Computed properties of TiNbRh2Pt2Zn2 (C222)

TiNbRh2Pt2Zn2 was built from NbRhPtZn (I-4m2) by replacing 50% of the Nb by V in an ordered pattern, then replacing V by Ti.

We optimised the atoms and lattice with plane-wave r2SCAN, keeping the symmetry. For comparison we relaxed it with PBEsol and the machine-learned potential SevenNet-l3i5.

Computing times, on virtual CPUs of a shared AMD EPYC server
Method | k-points | One run
r2SCAN | 8×8×6 | 98 s on 1 CPU
PBEsol | 8×8×6 | 61 s on 1 CPU
r2SCAN (second run) | 8×8×6 | 62 s on 1 CPU
SevenNet-l3i5 | n/a | under 1 s on 1 CPU
One run is the wall time to compute the 8-atom cell from scratch, at fixed geometry with those k-points, plus any analysis of its bands, orbitals and charges, which differs between methods.

The density of states is a broadened average over interpolated bands, and can be 20% or more from the value at the Fermi level itself.

The crystal is orthorhombic, C222 (No. 21), with a = 5.647 Å, b = 7.328 Å, c = 5.645 Å. Its sites are Zn 2b (0, 1/2, 0), 2d (0, 0, 1/2); Ti 2a (0, 0, 0); Nb 2c (0, 1/2, 1/2); Rh 4k (1/4, 1/4, 0.250); Pt 4k (1/4, 3/4, 0.246).

Formation energy (eV/atom): r2SCAN gives −0.762, PBEsol gives −0.700, SevenNet-l3i5 gives −0.664
Volume per atom (Å³): r2SCAN gives 14.60, PBEsol gives 14.36, SevenNet-l3i5 gives 15.09
Bulk modulus (GPa): PBEsol gives 226, SevenNet-l3i5 gives 201
Density of states at E_F (states/eV per atom): r2SCAN gives 0.35, PBEsol gives 0.36
Shear modulus (GPa): PBEsol gives 84, SevenNet-l3i5 gives 54
Debye temperature from elasticity (K): PBEsol gives 355, SevenNet-l3i5 gives 288
Highest phonon at Γ (cm⁻¹): r2SCAN gives 277, PBEsol gives 278, SevenNet-l3i5 gives 216

It has no band gap in r2SCAN.

At 0 K, r2SCAN finds no imaginary vibration at the zone centre.